Relaxed structures from a DFT study of Ga on Hf's site in HfS2 (P-3m1)

They can include metastable forms and reference structures, such as a clean host or a free molecule. Learned potentials proposed many of the starting structures, and made any amorphous part.

A periodic cell (GaHf17S36, charge -1), relaxed in r2SCAN+rVV10:
54
Lattice="10.8913 0 0 5.4457 9.4321 0 0 0 11.7602" pbc="T T T"
Ga 0.006 0.001 0.011
Hf 3.655 6.322 0.011
Hf 10.893 6.287 0.024
Hf 12.753 9.431 0.01
S 10.899 2.05 1.41
S 3.641 2.097 1.422
S 7.257 2.106 1.431
S 5.454 5.232 1.434
S 9.068 5.233 1.431
S 12.712 5.226 1.428
S 7.227 8.405 1.41
S 10.889 8.398 1.428
S 14.557 8.401 1.424
S 9.076 1.05 4.448
S 1.816 1.05 4.449
S 5.448 1.052 4.449
S 3.632 4.191 4.448
S 7.261 4.19 4.448
S 10.893 4.19 4.446
S 5.447 7.337 4.448
S 9.076 7.338 4.448
S 12.709 7.337 4.446
Hf 0 0.001 5.88
Hf 3.631 0.002 5.88
Hf 7.263 0 5.88
Hf 1.816 3.144 5.882
Hf 5.446 3.146 5.884
Hf 9.078 3.143 5.881
Hf 3.633 6.288 5.879
Hf 7.26 6.287 5.88
Hf 10.893 6.287 5.876
S 3.631 2.096 7.316
S 7.262 2.095 7.314
S 10.892 2.097 7.313
S 5.445 5.242 7.315
S 9.078 5.241 7.311
S 12.707 5.241 7.312
S 7.262 8.383 7.31
S 10.893 8.382 7.311
S 14.522 8.382 7.311
S 1.791 1.03 10.336
S 5.457 1.037 10.332
S 3.628 4.205 10.328
S 7.276 4.199 10.331
S 10.896 4.205 10.323
S 9.088 7.33 10.323
S 12.701 7.334 10.337
S 9.123 1.025 10.354
S 5.45 7.383 10.354
Hf 3.594 -0.001 11.747
Hf 1.803 3.108 11.743
Hf 5.45 3.146 11.738
Hf 9.105 3.109 11.758
Hf 7.248 6.325 11.759

A periodic cell (GaHf17S36, charge +1), relaxed in r2SCAN+rVV10:
54
Lattice="10.8913 0 0 5.4457 9.4321 0 0 0 11.7602" pbc="T T T"
Hf 5.517 3.179 0.071
Hf 10.925 6.249 0.054
Hf 3.722 6.422 0.109
Hf 9.04 9.384 0.106
Hf 7.36 6.374 0.204
S 10.405 0.775 1.334
S 7.225 2.055 1.441
S 3.569 2.161 1.42
S 12.808 5.206 1.422
S 10.983 8.362 1.434
S 9.172 5.091 1.473
S 5.466 5.28 1.511
S 14.424 8.688 1.52
S 7.501 8.306 1.596
S 5.442 1.067 4.445
S 3.621 4.219 4.443
S 1.81 1.071 4.451
S 9.069 1.079 4.469
S 7.265 4.218 4.451
S 10.891 4.207 4.455
S 5.445 7.362 4.452
S 9.082 7.352 4.471
S 12.704 7.353 4.456
Hf 3.627 0.027 5.889
Hf 7.251 0.02 5.894
Hf 10.89 0.022 5.888
Hf 5.44 3.171 5.866
Hf 9.071 3.173 5.901
Hf 12.709 3.164 5.886
Hf 7.259 6.311 5.893
Hf 10.893 6.302 5.897
Hf 14.524 6.309 5.885
S 3.634 2.126 7.318
S 7.241 2.125 7.309
S 10.894 2.118 7.323
S 5.443 5.258 7.321
S 9.073 5.263 7.337
S 12.712 5.256 7.329
S 7.26 8.407 7.326
S 10.887 8.404 7.328
S 14.519 8.4 7.32
S 8.92 1.095 10.09
S 1.914 1.097 10.286
S 5.364 1.122 10.325
S 3.79 4.378 10.283
S 10.915 4.043 10.446
S 7.293 4.204 10.395
S 9.12 7.294 10.39
S 12.754 7.295 10.353
S 5.52 7.364 10.399
Ga 10.842 0.158 10.905
Hf 2.107 3.291 11.541
Hf 7.127 0.017 11.596
Hf 8.983 3.059 11.734

A periodic cell (GaHf17S36, charge +1), relaxed in r2SCAN+rVV10:
54
Lattice="10.8913 0 0 5.4457 9.4321 0 0 0 11.7602" pbc="T T T"
Hf 5.453 3.133 0.046
Hf 8.976 3.393 0
Hf 7.232 6.348 0.035
Hf 14.508 6.338 0.165
Hf 12.735 9.36 0.329
S 10.617 1.667 0.884
S 7.28 8.45 1.331
S 3.536 2.088 1.356
S 12.651 5.098 1.38
S 7.282 2.188 1.495
S 5.491 5.234 1.473
S 9.114 5.299 1.463
S 10.834 8.346 1.497
S 14.465 8.24 1.61
S 1.799 1.065 4.421
S 5.443 1.062 4.433
S 9.069 1.06 4.436
S 3.623 4.206 4.44
S 7.26 4.202 4.438
S 10.88 4.195 4.434
S 5.435 7.344 4.443
S 9.066 7.343 4.434
S 12.696 7.342 4.458
Hf 3.619 0.013 5.857
Hf 7.252 0.012 5.877
Hf 10.882 0.011 5.863
Hf 5.446 3.158 5.866
Hf 9.067 3.15 5.878
Hf 12.7 3.154 5.869
Hf 7.249 6.296 5.87
Hf 10.879 6.294 5.88
Hf 14.516 6.3 5.883
S 3.631 2.107 7.292
S 7.255 2.105 7.319
S 10.883 2.102 7.309
S 5.441 5.245 7.308
S 9.063 5.247 7.308
S 12.697 5.246 7.311
S 7.255 8.392 7.294
S 10.874 8.398 7.303
S 14.517 8.405 7.319
S 2.032 1.046 10.072
S 5.441 7.191 10.244
S 3.682 4.224 10.294
S 7.226 4.196 10.303
S 10.853 4.244 10.268
S 9.091 7.314 10.298
S 5.648 1.026 10.406
S 12.787 7.44 10.415
S 9.497 1.057 10.862
Ga 6.043 9.146 11.218
Hf 1.896 3.177 11.53
Hf 3.736 0.014 11.657
Hf 10.934 6.313 11.696

A periodic cell (GaHf17S36, charge +1), relaxed in r2SCAN+rVV10:
54
Lattice="10.8913 0 0 5.4457 9.4321 0 0 0 11.7602" pbc="T T T"
Hf 14.553 6.35 0.019
Hf 5.5 3.133 0.07
Hf 7.297 6.306 0.085
Hf 9.105 9.425 0.283
S 11.216 1.784 0.895
S 9.135 5.11 1.348
S 7.413 2.104 1.367
S 3.672 2.21 1.501
S 5.453 5.251 1.456
S 12.689 5.315 1.468
S 7.16 8.334 1.469
S 10.934 8.375 1.501
S 14.457 8.353 1.491
S 1.819 1.054 4.442
S 5.45 1.06 4.446
S 9.088 1.06 4.434
S 10.894 4.19 4.436
S 9.074 7.34 4.443
S 12.714 7.342 4.441
S 3.638 4.196 4.452
S 7.264 4.199 4.45
S 5.455 7.341 4.45
Hf 0.003 0.006 5.878
Hf 3.638 0.004 5.877
Hf 7.269 0.006 5.875
Hf 1.819 3.149 5.88
Hf 9.077 3.149 5.882
Hf 5.452 3.151 5.888
Hf 3.638 6.297 5.878
Hf 7.263 6.296 5.885
Hf 10.896 6.295 5.872
S 3.629 2.096 7.325
S 7.267 2.095 7.318
S 10.896 2.1 7.317
S 5.448 5.248 7.319
S 9.085 5.248 7.312
S 12.71 5.247 7.307
S 7.266 8.399 7.323
S 10.899 8.389 7.31
S 14.524 8.39 7.307
S 9.082 0.927 10.276
S 3.74 4.209 10.294
S 7.248 4.211 10.267
S 10.966 4.288 10.258
S 5.459 7.229 10.27
S 12.725 7.336 10.306
S 5.317 1.032 10.407
S 9.039 7.473 10.403
S 1.423 1.161 10.835
Hf 9.053 3.142 11.491
Hf 7.263 0.023 11.673
Hf 12.866 3.437 11.729
Hf 10.863 6.336 11.699
Ga 5.193 8.974 11.745

A periodic cell (GaHf35S72, charge -1), relaxed in r2SCAN+rVV10:
108
Lattice="10.8913 -6.2881 -5.8801 0 12.5762 -5.8801 10.8913 6.2881 5.8801" pbc="T T T"
S 10.894 -2.094 -7.317
S 9.083 1.045 -7.311
S 12.708 1.045 -7.312
S 7.266 4.192 -7.313
S 10.895 4.19 -7.314
S 14.525 4.192 -7.313
S 5.449 7.34 -7.311
S 9.078 7.337 -7.314
S 12.712 7.336 -7.313
S 16.342 7.34 -7.311
S 3.636 10.477 -7.316
S 7.261 10.479 -7.312
S 10.895 10.478 -7.314
S 14.53 10.479 -7.311
S 18.153 10.478 -7.315
Hf 7.275 -0.018 -5.881
Hf 10.896 -0.019 -5.872
Hf 5.45 3.144 -5.881
Hf 9.081 3.139 -5.88
Hf 12.709 3.139 -5.881
Hf 3.625 6.306 -5.881
Hf 7.262 6.291 -5.881
Hf 10.895 6.287 -5.886
Hf 14.529 6.291 -5.88
Hf 5.435 9.442 -5.872
Hf 9.076 9.433 -5.881
Hf 12.714 9.433 -5.88
Hf 16.356 9.441 -5.871
Hf 1.791 9.477 -5.88
Ga 0.003 12.576 -5.877
Hf 18.209 12.574 -5.878
S 10.897 -4.235 -4.469
S 7.266 2.093 -4.451
S 14.525 2.092 -4.451
S 5.448 5.242 -4.451
S 16.343 5.241 -4.451
S 9.077 11.529 -4.451
S 12.712 11.529 -4.45
S 20.001 11.546 -4.46
S 1.786 11.55 -4.466
S 9.082 -1.057 -4.449
S 12.71 -1.057 -4.45
S 10.896 2.095 -4.447
S 9.081 5.24 -4.45
S 12.709 5.24 -4.45
S 3.628 8.389 -4.448
S 7.265 8.384 -4.447
S 10.895 8.382 -4.45
S 14.525 8.383 -4.447
S 18.161 8.387 -4.446
S 5.443 11.532 -4.449
S 16.346 11.53 -4.446
S 1.789 1.029 -1.422
S 5.446 1.046 -1.436
S 9.078 1.047 -1.431
S 12.713 1.046 -1.431
S 16.347 1.044 -1.433
S 20.004 1.025 -1.416
S 3.631 4.188 -1.437
S 7.266 4.192 -1.435
S 10.895 4.193 -1.432
S 14.526 4.191 -1.434
S 18.161 4.187 -1.434
S 5.448 7.334 -1.431
S 9.081 7.335 -1.432
S 12.709 7.335 -1.431
S 16.343 7.334 -1.43
S 7.265 10.483 -1.431
S 10.895 10.48 -1.434
S 14.525 10.483 -1.43
S 9.08 13.632 -1.432
S 12.708 13.631 -1.433
S 10.893 16.811 -1.414
Hf 3.582 0.002 -0.005
Hf 7.245 0 -0.001
Hf 10.894 0 -0.001
Hf 14.545 -0.001 0
Hf 1.796 3.097 -0.007
Hf 5.435 3.135 -0.01
Hf 9.076 3.142 -0.001
Hf 12.715 3.142 -0.001
Hf 16.356 3.133 -0.009
Hf 19.996 3.096 -0.003
Hf 3.625 6.27 -0.001
Hf 7.262 6.284 -0.001
Hf 10.895 6.288 0.004
Hf 14.529 6.284 -0.001
Hf 5.45 9.431 -0.001
Hf 9.081 9.437 -0.001
Hf 12.709 9.437 -0.001
Hf 7.274 12.593 0
Hf 10.894 12.594 -0.008
Hf 9.105 15.767 0.003
S 3.638 2.098 1.433
S 7.26 2.096 1.43
S 10.895 2.097 1.432
S 14.53 2.096 1.43
S 18.153 2.097 1.436
S 5.448 5.235 1.429
S 9.079 5.239 1.432
S 12.712 5.238 1.431
S 16.343 5.236 1.429
S 7.266 8.383 1.432
S 10.895 8.386 1.432
S 14.524 8.383 1.431
S 9.082 11.531 1.43
S 12.708 11.531 1.43
S 10.894 14.669 1.437

A periodic cell (GaHf35S72, charge +1), relaxed in r2SCAN+rVV10:
108
Lattice="10.8913 -6.2881 -5.8801 0 12.5762 -5.8801 10.8913 6.2881 5.8801" pbc="T T T"
S 10.357 7.06 -10.459
S 9.115 0.968 -7.27
S 12.734 0.995 -7.278
S 7.308 4.16 -7.301
S 10.916 4.161 -7.303
S 14.553 4.18 -7.298
S 5.495 7.322 -7.307
S 9.108 7.316 -7.283
S 12.73 7.314 -7.305
S 16.382 7.33 -7.289
S 7.3 10.447 -7.308
S 3.669 10.469 -7.275
S 10.914 10.451 -7.307
S 14.531 10.462 -7.311
S 18.188 10.456 -7.303
S 10.905 -2.289 -7.178
Hf 5.474 3.137 -5.882
Hf 9.113 3.103 -5.864
Hf 12.725 3.127 -5.884
Hf 3.658 6.3 -5.895
Hf 7.292 6.261 -5.858
Hf 10.917 6.264 -5.858
Hf 14.544 6.282 -5.874
Hf 5.494 9.407 -5.853
Hf 12.725 9.406 -5.871
Hf 16.345 9.426 -5.874
Hf 7.286 12.542 -5.9
Hf 10.894 12.554 -5.88
Hf 14.478 12.558 -5.88
Hf 10.924 -0.075 -5.839
Hf 7.276 -0.014 -5.818
Hf 14.601 0.064 -5.826
Hf 18.191 6.301 -5.827
Hf 9.108 9.41 -5.849
Hf 3.651 12.5 -5.772
Hf 1.896 9.51 -5.736
S 12.783 -1.149 -4.478
S 16.339 11.537 -4.471
S 9.103 -1.193 -4.443
S 10.931 2.032 -4.437
S 7.293 2.064 -4.423
S 14.56 2.106 -4.425
S 5.481 5.21 -4.446
S 9.112 5.195 -4.433
S 12.74 5.21 -4.44
S 16.371 5.248 -4.426
S 3.714 8.331 -4.408
S 7.303 8.352 -4.421
S 10.926 8.356 -4.425
S 14.549 8.373 -4.435
S 18.196 8.448 -4.413
S 5.548 11.5 -4.416
S 9.115 11.511 -4.435
S 12.717 11.507 -4.436
S 19.866 11.785 -4.356
S 2.046 11.448 -4.322
S 19.784 1.079 -1.689
S 1.926 1.067 -1.481
S 16.253 1.076 -1.482
S 3.8 4.248 -1.517
S 5.49 1.038 -1.397
S 9.116 1.039 -1.437
S 12.706 1.042 -1.438
S 7.3 4.189 -1.428
S 10.909 4.193 -1.446
S 14.508 4.199 -1.439
S 18.142 4.152 -1.422
S 5.481 7.339 -1.425
S 12.738 7.342 -1.439
S 16.389 7.294 -1.411
S 9.104 7.353 -1.433
S 7.304 10.524 -1.418
S 10.923 10.516 -1.418
S 14.565 10.464 -1.438
S 9.123 13.686 -1.383
S 12.74 13.661 -1.385
S 10.924 16.804 -1.378
Hf 2.126 3.234 -0.212
Hf 18.031 0.006 -0.13
Hf 19.82 3.046 -0.038
Hf 5.588 3.103 0.039
Hf 9.136 3.133 -0.003
Hf 12.704 3.141 0.003
Hf 16.271 3.145 0.014
Hf 7.309 6.297 0.01
Hf 10.918 6.298 -0.013
Hf 14.535 6.291 0.008
Hf 12.744 9.439 -0.008
Hf 5.496 9.457 -0.003
Hf 9.12 9.453 0.007
Hf 10.962 12.604 0.036
Hf 9.131 15.719 0.034
S 3.628 2.135 1.412
S 10.909 2.082 1.444
S 14.501 2.08 1.446
S 18.072 2.054 1.409
S 5.504 5.235 1.445
S 9.117 5.235 1.427
S 12.719 5.238 1.433
S 7.293 8.398 1.423
S 10.928 8.386 1.428
S 14.55 8.382 1.434
S 12.75 11.524 1.449
S 7.322 2.071 1.46
S 16.334 5.219 1.455
S 9.119 11.536 1.459
S 10.906 14.704 1.486
Ga 10.831 6.438 5.004

A periodic cell (GaHf17S36, charge +1), relaxed in HSE06:
54
Lattice="10.8913 0 0 5.4457 9.4321 0 0 0 11.7602" pbc="T T T"
Hf 5.518 3.183 0.07
Hf 10.924 6.248 0.057
Hf 3.722 6.434 0.112
Hf 9.043 9.384 0.109
Hf 7.365 6.369 0.208
S 10.39 0.773 1.317
S 7.217 2.046 1.442
S 3.573 2.164 1.416
S 12.808 5.205 1.416
S 10.981 8.359 1.436
S 9.179 5.081 1.474
S 5.461 5.282 1.51
S 14.409 8.699 1.521
S 7.505 8.304 1.596
S 5.443 1.067 4.449
S 3.624 4.218 4.444
S 1.813 1.073 4.452
S 9.072 1.078 4.468
S 7.265 4.218 4.452
S 10.892 4.208 4.453
S 5.445 7.355 4.456
S 9.08 7.352 4.473
S 12.706 7.352 4.458
Hf 3.628 0.028 5.889
Hf 7.254 0.019 5.891
Hf 10.893 0.019 5.883
Hf 5.441 3.172 5.868
Hf 9.074 3.173 5.897
Hf 12.71 3.167 5.884
Hf 7.259 6.308 5.896
Hf 10.894 6.3 5.896
Hf 14.524 6.306 5.888
S 3.634 2.126 7.317
S 7.246 2.124 7.306
S 10.895 2.116 7.318
S 5.443 5.256 7.321
S 9.075 5.262 7.334
S 12.712 5.256 7.329
S 7.261 8.406 7.323
S 10.888 8.403 7.322
S 14.522 8.401 7.316
S 8.916 1.093 10.092
S 1.908 1.097 10.296
S 5.356 1.134 10.324
S 3.805 4.393 10.281
S 7.295 4.205 10.398
S 9.118 7.297 10.396
S 12.751 7.29 10.357
S 5.527 7.365 10.408
S 10.912 4.039 10.456
Ga 10.833 0.155 10.9
Hf 2.122 3.299 11.531
Hf 7.115 0.016 11.593
Hf 8.977 3.054 11.742

A periodic cell (GaHf17S36, charge -1), relaxed in HSE06:
54
Lattice="10.8913 0 0 5.4457 9.4321 0 0 0 11.7602" pbc="T T T"
Ga 0.004 0.001 0.009
Hf 3.655 6.318 0.012
Hf 7.25 6.323 -0.001
Hf 10.89 6.286 0.033
Hf 12.745 9.43 0.01
S 10.898 2.047 1.4
S 3.643 2.1 1.419
S 7.254 2.107 1.427
S 5.457 5.229 1.432
S 9.068 5.232 1.434
S 12.714 5.229 1.43
S 7.225 8.409 1.401
S 10.889 8.393 1.433
S 14.556 8.401 1.415
S 9.076 1.051 4.449
S 3.632 4.191 4.449
S 7.261 4.189 4.449
S 10.893 4.189 4.447
S 12.71 7.337 4.448
S 1.816 1.051 4.451
S 5.448 1.053 4.451
S 5.447 7.337 4.45
S 9.076 7.337 4.45
Hf 3.631 0.003 5.88
Hf 7.264 0.001 5.88
Hf 10.891 0.002 5.88
Hf 1.816 3.145 5.882
Hf 5.447 3.148 5.885
Hf 9.078 3.144 5.88
Hf 3.633 6.287 5.879
Hf 7.26 6.285 5.88
Hf 10.894 6.285 5.876
S 3.631 2.098 7.314
S 7.262 2.096 7.312
S 10.892 2.098 7.311
S 5.445 5.242 7.315
S 9.079 5.241 7.31
S 12.708 5.241 7.311
S 7.262 8.382 7.307
S 10.893 8.381 7.308
S 14.522 8.381 7.309
S 1.79 1.03 10.347
S 5.457 1.04 10.328
S 3.628 4.206 10.325
S 7.275 4.199 10.329
S 10.895 4.207 10.327
S 9.091 7.328 10.326
S 12.699 7.327 10.342
S 9.123 1.024 10.362
S 5.451 7.387 10.362
Hf 3.602 -0.001 11.748
Hf 1.805 3.113 11.744
Hf 5.449 3.148 11.728
Hf 9.102 3.112 11.758

A periodic cell (GaHf17S36, net moment 1 μB), relaxed in HSE06:
54
Lattice="10.8913 0 0 5.4457 9.4321 0 0 0 11.7602" pbc="T T T"
Hf 5.436 3.145 0.01
Hf 7.234 6.338 0.004
Hf 10.906 6.303 0.001
Ga 5.574 9.239 0.001
Hf 14.513 6.32 0.066
Hf 12.705 9.421 0.148
S 10.833 1.947 1.222
S 3.582 2.101 1.388
S 5.456 5.233 1.444
S 12.686 5.161 1.404
S 9.089 5.262 1.448
S 7.282 8.387 1.429
S 7.248 2.152 1.467
S 10.856 8.386 1.458
S 14.567 8.372 1.459
S 1.809 1.056 4.443
S 5.448 1.053 4.448
S 9.078 1.05 4.444
S 10.892 4.189 4.446
S 9.078 7.341 4.447
S 12.711 7.343 4.445
S 3.632 4.198 4.459
S 7.258 4.194 4.459
S 5.439 7.341 4.452
Hf 3.627 0.006 5.877
Hf 7.261 0.003 5.878
Hf 10.89 0.005 5.879
Hf 1.817 3.144 5.885
Hf 5.444 3.142 5.888
Hf 9.078 3.141 5.883
Hf 7.259 6.299 5.879
Hf 10.895 6.294 5.874
Hf 14.519 6.298 5.887
S 3.627 2.094 7.317
S 7.266 2.093 7.321
S 10.89 2.095 7.317
S 5.445 5.245 7.312
S 9.079 5.244 7.303
S 12.703 5.242 7.312
S 7.262 8.393 7.308
S 10.89 8.39 7.306
S 14.521 8.398 7.319
S 1.82 1.004 10.292
S 3.658 4.226 10.303
S 7.238 4.195 10.313
S 10.859 4.235 10.299
S 5.442 7.333 10.335
S 9.082 7.324 10.323
S 5.531 1.038 10.356
S 12.73 7.389 10.377
S 9.227 1.035 10.526
Hf 1.84 3.138 11.613
Hf 3.616 0.027 11.691
Hf 9.023 3.246 11.757

A periodic cell (GaHf17S36, charge +1), relaxed in DD-RSH-CAM:
54
Lattice="10.8913 0 0 5.4457 9.4321 0 0 0 11.7602" pbc="T T T"
Hf 5.519 3.185 0.073
Hf 10.923 6.249 0.058
Hf 3.723 6.435 0.113
Hf 9.043 9.388 0.11
Hf 7.363 6.365 0.211
S 10.39 0.773 1.321
S 7.218 2.045 1.446
S 3.57 2.166 1.42
S 12.808 5.203 1.418
S 10.982 8.36 1.44
S 9.181 5.08 1.478
S 5.459 5.283 1.518
S 14.409 8.702 1.524
S 7.502 8.306 1.599
S 1.814 1.072 4.449
S 5.443 1.065 4.444
S 3.623 4.218 4.441
S 7.266 4.218 4.449
S 9.071 1.078 4.464
S 10.891 4.209 4.451
S 5.446 7.355 4.453
S 9.079 7.353 4.467
S 12.706 7.353 4.454
Hf 3.628 0.027 5.889
Hf 7.254 0.02 5.892
Hf 10.893 0.02 5.883
Hf 5.442 3.17 5.867
Hf 9.073 3.171 5.898
Hf 12.709 3.166 5.884
Hf 7.26 6.309 5.896
Hf 10.893 6.303 5.896
Hf 14.523 6.307 5.888
S 3.635 2.125 7.32
S 7.246 2.124 7.312
S 10.895 2.116 7.322
S 5.443 5.256 7.323
S 9.076 5.262 7.337
S 12.711 5.257 7.331
S 7.261 8.407 7.326
S 10.889 8.405 7.327
S 14.522 8.402 7.319
S 8.916 1.094 10.087
S 1.911 1.096 10.288
S 5.355 1.139 10.32
S 3.808 4.394 10.277
S 10.91 4.042 10.449
S 7.296 4.203 10.396
S 9.114 7.298 10.396
S 12.752 7.289 10.354
S 5.529 7.354 10.399
Ga 10.834 0.148 10.9
Hf 2.122 3.299 11.526
Hf 7.115 0.018 11.591
Hf 8.98 3.053 11.743

A periodic cell (GaHf17S36, charge -1), relaxed in DD-RSH-CAM:
54
Lattice="10.8913 0 0 5.4457 9.4321 0 0 0 11.7602" pbc="T T T"
Ga 0.004 0.001 0.008
Hf 3.655 6.318 0.012
Hf 7.249 6.323 -0.001
Hf 10.892 6.287 0.034
Hf 12.744 9.43 0.01
S 10.898 2.048 1.403
S 3.643 2.101 1.422
S 7.254 2.107 1.431
S 5.456 5.228 1.434
S 9.069 5.232 1.436
S 12.715 5.229 1.434
S 7.226 8.409 1.404
S 10.889 8.393 1.437
S 14.557 8.401 1.418
S 1.817 1.05 4.448
S 5.448 1.053 4.447
S 9.076 1.05 4.446
S 3.632 4.19 4.446
S 7.261 4.189 4.446
S 10.893 4.189 4.444
S 5.447 7.337 4.447
S 9.076 7.337 4.447
S 12.71 7.337 4.444
Hf 3.631 0.003 5.88
Hf 7.264 0.001 5.88
Hf 10.891 0.002 5.88
Hf 1.816 3.144 5.882
Hf 5.447 3.146 5.885
Hf 9.077 3.143 5.88
Hf 3.633 6.287 5.879
Hf 7.26 6.286 5.88
Hf 10.894 6.286 5.876
S 3.631 2.098 7.318
S 7.262 2.096 7.316
S 10.892 2.098 7.314
S 5.445 5.242 7.318
S 9.079 5.241 7.312
S 12.708 5.241 7.314
S 7.262 8.383 7.311
S 10.893 8.382 7.311
S 14.522 8.382 7.312
S 1.789 1.029 10.344
S 5.457 1.04 10.323
S 3.628 4.206 10.322
S 7.275 4.199 10.326
S 10.894 4.207 10.325
S 9.091 7.328 10.324
S 12.7 7.328 10.339
S 9.122 1.023 10.358
S 5.45 7.386 10.358
Hf 3.603 0 11.748
Hf 1.805 3.113 11.745
Hf 5.45 3.147 11.727
Hf 9.102 3.111 11.758

A periodic cell (GaHf17S36, net moment 1 μB), relaxed in DD-RSH-CAM:
54
Lattice="10.8913 0 0 5.4457 9.4321 0 0 0 11.7602" pbc="T T T"
Hf 5.436 3.146 0.01
Hf 7.234 6.339 0.004
Hf 10.906 6.303 0.001
Ga 5.574 9.239 0.001
Hf 14.515 6.32 0.066
Hf 12.707 9.422 0.15
S 10.832 1.946 1.226
S 3.58 2.1 1.39
S 5.457 5.233 1.449
S 12.686 5.161 1.407
S 7.282 8.387 1.434
S 7.249 2.154 1.472
S 9.089 5.263 1.453
S 10.857 8.386 1.463
S 14.571 8.372 1.464
S 1.809 1.056 4.438
S 5.448 1.053 4.444
S 9.078 1.051 4.44
S 10.891 4.189 4.441
S 5.438 7.34 4.447
S 9.078 7.34 4.442
S 12.71 7.342 4.44
S 3.631 4.198 4.455
S 7.258 4.194 4.454
Hf 3.626 0.005 5.877
Hf 7.261 0.003 5.878
Hf 10.89 0.004 5.879
Hf 1.816 3.145 5.885
Hf 5.444 3.142 5.888
Hf 9.079 3.142 5.883
Hf 7.26 6.299 5.879
Hf 10.895 6.294 5.874
Hf 14.519 6.298 5.887
S 3.626 2.094 7.32
S 7.266 2.093 7.325
S 10.89 2.095 7.321
S 5.446 5.245 7.316
S 9.08 5.244 7.309
S 12.703 5.242 7.317
S 7.262 8.393 7.313
S 10.89 8.39 7.31
S 14.522 8.398 7.324
S 1.818 1.001 10.287
S 3.657 4.226 10.299
S 7.237 4.196 10.308
S 10.857 4.236 10.293
S 5.443 7.333 10.33
S 9.082 7.322 10.318
S 5.532 1.038 10.353
S 12.731 7.39 10.374
S 9.227 1.035 10.522
Hf 1.837 3.137 11.611
Hf 3.615 0.025 11.69
Hf 9.023 3.247 11.757
